Relaxed structures: HfZrSe2Te2

One point defect at a time was put into HfZrSe2Te2: Zr vacancy; Hf-on-Zr antisite. The perfect cell has 24 atoms. Its lattice was held, and the atoms relaxed.

A neutral Hf-on-Zr antisite in HfZrSe2Te2 (P2/m), 24-atom cell, relaxed in PBE+D3(BJ) (VASP):
{"group": "C2/m", "cell": {"a": 12.826, "b": 15.037, "c": 9.056, "beta": 133.29}, "sites": [["Hf", "2a", 0, 0, 0], ["Hf", "8j", 0.25, 0.3749, 0.4997], ["Se", "4i", 0.2156, 0, 0.6728], ["Se", "4i", 0.2182, 0.5, 0.6758], ["Se", "8j", 0.2154, 0.2499, 0.6727], ["Te", "8j", 0.0564, 0.375, 0.8203], ["Te", "8j", 0.0568, 0.1243, 0.8224], ["Zr", "2b", 0, 0.5, 0], ["Zr", "4g", 0, 0.2502, 0]]}
